Relaxed structures: LaS

In LaS, every La atom was replaced by Ca, Y or Pb. Each began in the structure of LaS, and the atoms and the lattice relaxed within its symmetry.

YS (Fm-3m), held on the lattice of LaS, relaxed in PBE (GPAW):
{"group": "Fm-3m", "cell": {"a": 5.885}, "sites": [["S", "4b", 0, 0, 0.5], ["Y", "4a", 0, 0, 0]]}
